Relaxed structures: HfZrS2Se2

Superlattices of HfZrS2Se2 and HfZrS2Te2 were built with (100) interfaces. Each has n planes of Se and then n of Te, and n was varied. Indices refer to the conventional cell of the ordered crystal (Pm). Each stands free: its atoms and lattice relaxed, so the two kinds of layer share one in-plane lattice. The two pure crystals are given unstrained, in the same structure.

HfZrS2Se2 (Pm), relaxed in PBE+D3(BJ) (GPAW):
{"group": "Pm", "cell": {"a": 5.943, "b": 3.672, "c": 6.354, "beta": 90.67}, "sites": [["Hf", "1a", 0.0046, 0, 0.9945], ["S", "1a", 0.7558, 0, 0.6664], ["S", "1b", 0.2436, 0.5, 0.8379], ["Se", "1a", 0.2699, 0, 0.3356], ["Se", "1b", 0.7308, 0.5, 0.1616], ["Zr", "1b", 0.9952, 0.5, 0.5041]]}

HfZrS2TeSe (Pm), 2 + 2 superlattice, relaxed in PBE+D3(BJ) (GPAW):
{"group": "Pm", "cell": {"a": 6.409, "b": 3.71, "c": 12.432, "beta": 91.89}, "sites": [["Hf", "1a", 0.0074, 0, 0.9987], ["Hf", "1a", 0.0132, 0, 0.4972], ["S", "1a", 0.3403, 0, 0.6167], ["S", "1a", 0.3404, 0, 0.1155], ["S", "1b", 0.1524, 0.5, 0.384], ["S", "1b", 0.1579, 0.5, 0.8847], ["Se", "1a", 0.6611, 0, 0.8715], ["Se", "1b", 0.8446, 0.5, 0.1279], ["Te", "1a", 0.6582, 0, 0.3507], ["Te", "1b", 0.8416, 0.5, 0.649], ["Zr", "1b", 0.4864, 0.5, 0.5032], ["Zr", "1b", 0.4965, 0.5, 0.001]]}

HfZrS2Te2 (Pm), relaxed in PBE+D3(BJ) (GPAW):
{"group": "Pm", "cell": {"a": 6.475, "b": 3.751, "c": 6.485, "beta": 95.06}, "sites": [["Hf", "1a", 0.0033, 0, 0.9855], ["S", "1a", 0.7799, 0, 0.6455], ["S", "1b", 0.2191, 0.5, 0.8589], ["Te", "1a", 0.287, 0, 0.3551], ["Te", "1b", 0.7143, 0.5, 0.1425], ["Zr", "1b", 0.9965, 0.5, 0.5125]]}
